Crystal record: ZrIrAs (P-43m)

ZrIrAs was built from ZrIrAs (F-43m) by rearranging the As and Zr atoms into a pattern of space group P-43m.

Method
The geometry is from r2SCAN (our DFT code, 500 eV cutoff) under symmetry constraints. Single-point runs followed with the hybrid HSE06 (VASP). Values from PBEsol (our DFT code) and the machine-learned potential PET-OMat-S follow a separate relaxation.

Computing times, on virtual CPUs of a shared AMD EPYC server
Method | k-points | One run
r2SCAN (our DFT code) | 6×6×6 | 87 s on 1 CPU
r2SCAN (VASP) | 6×6×6 | not given
PBEsol (our DFT code) | 6×6×6 | 38 s on 1 CPU
mTASK (VASP) | 6×6×6 | not given
r2SCAN+SOC (our DFT code) | 6×6×6 | 3.5 min on 2 CPUs
N12-SX (VASP) | 3×3×3 | not given
HSE06 (VASP) | 6×6×6 | not given
PET-OMat-S | n/a | under 1 s on 1 CPU
One run is the wall time to compute the 12-atom cell from scratch, at fixed geometry with those k-points, plus any analysis of its bands, orbitals and charges, which differs between methods. HSE06 (VASP) takes its exact exchange from every second k-point along each axis.

HSE06 tends to make a metal's bands too wide and its moments too large, so a GGA is often nearer to measurement. The density of states is a broadened average over interpolated bands, and can be 20% or more from the value at the Fermi level itself.

Structure
The crystal is cubic (P-43m). Its primitive cell in extended XYZ format, in Å:
12
Lattice="6.2217 0 0 0 -6.2217 0 0 0 -6.2217" pbc="T T T"
As 3.111 -3.111 -3.111
As 3.111 0 0
As 0 -3.111 0
As 3.111 -3.111 0
Zr 0 0 -3.111
Zr 0 0 0
Zr 0 -3.111 -3.111
Zr 3.111 0 -3.111
Ir 4.67 -1.552 -1.559
Ir 4.67 -4.67 -4.662
Ir 1.552 -1.552 -4.662
Ir 1.552 -4.67 -1.559

Properties
Property | Method and value
Formation energy (eV/atom) | r2SCAN gives −0.632, PBEsol gives −0.523, PET-OMat-S gives −0.601
Volume per atom (Å³) | r2SCAN gives 20.07, PBEsol gives 19.68, PET-OMat-S gives 20.37
Bulk modulus (GPa) | PBEsol gives 144, PET-OMat-S gives 134
Density of states within 0.4 eV of E_F (states/eV per atom) | r2SCAN gives 0.52, HSE06 gives 0.47, PBEsol gives 0.54
Shear modulus (GPa) | PBEsol gives 37, PET-OMat-S gives 50
Debye temperature from elasticity (K) | PBEsol gives 240, PET-OMat-S gives 278

It has no band gap in r2SCAN. It has none in HSE06 either.

Stability
At 0 K, PBEsol finds no imaginary vibration at the zone centre. In r2SCAN another ordering, of space group F-43m, lies 438 meV/atom lower.